Magnetic moments of NaMnF4 (P21/c)

The starting structure is Materials Project mp-554517.

VASP relaxed the atoms and the lattice in PBE+U, with PBE PAW potentials (F, Na_pv, Mn_pv), a 520 eV cutoff, Gaussian smearing of 0.05 eV, U = 3.9 eV on Mn d and 4×5×4 k-points along the computed cell's own vectors. r2SCAN was run once at that geometry, with no U, from the same starting spins. The spins are collinear and spin–orbit coupling is left out, so no moment has an orbital part. An atom's moment is the part within a sphere round it, so the atoms' moments needn't add up to the cell's. In a test, such moments on V to Ni lay typically 0.2 to 0.4 μB from measured ordered moments. In a test, a search of spin orders like the one below ended with antiparallel spins for three in four known antiferromagnets, and with parallel ones for seven in eight ferromagnets.

Computing times, on virtual CPUs of a shared Intel Xeon server
Method | k-points | Work | Runs | Total CPU time
PBE+U (VASP) | 4×5×4 | 1 cell of 12 atoms, relaxed | 6 | 3.4 h
r2SCAN (VASP) | 4×5×4 | 1 cell of 12 atoms, fixed geometry | 1 | 44 min
A total includes any relaxation, mostly from another method's geometry, and further runs for band edges, spin states, other properties or references, whose cells and meshes can differ.

The PBE+U formation energy is against the pure elements, each relaxed by the same method but with no U on Mn. It includes the fitted corrections of Wang et al. (2021) that the Materials Project uses: −0.462 eV for each F and −1.668 eV for each Mn. In a test on known compounds, such values lay typically 0.05 eV per atom from measured enthalpies, and over 0.18 in one case of ten. It doesn't show whether the crystal is stable against other compounds.

Property | Method and value
Net spin moment of the 12-atom cell | PBE+U gives 8.00 μB, r2SCAN gives 7.99 μB
Formation energy | PBE+U gives −2.924 eV/atom
Volume | PBE+U gives 13.63 Å³ per atom

In PBE+U the state given has parallel spins, and a gap at the computed k-points. Its spins started with sizes of 5 μB on Mn. The crystal was first relaxed from a start with parallel spins, and two other patterns of signs were then tried at that geometry. The first state is the one given. The nearest other had antiparallel spins that cancel, and lay within 1 meV per atom of Mn of it, above or below. So small a difference leaves the true order open. The relaxation kept the symmetry of the atoms and their starting spins. Any distortions of under 0.02 Å were then averaged out.

The crystal is monoclinic, P21/c (No. 14), with a = 5.865 Å, b = 4.996 Å, c = 5.895 Å, β = 108.7°. These and the sites are of the conventional cell, and the computed one has 12 atoms.

Element | Site | Position | Spin moment in PBE+U (μB) | Spin moment in r2SCAN (μB)
F | 4e | 0.3053, 0.1518, 0.1143 | 0.00 | 0.02
F | 4e | 0.1214, 0.7661, 0.3358 | 0.02 | 0.04
Na | 2d | 1/2, 0, 1/2 | 0.00 | 0.00
Mn | 2a | 0, 0, 0 | 3.86 | 3.78

The measured ordered moment of Mn is 3.5 μB at 4 K (quoted by Morón et al., 1993; one of 2 reports; it includes the orbital moment), while PBE+U gives 3.86 μB.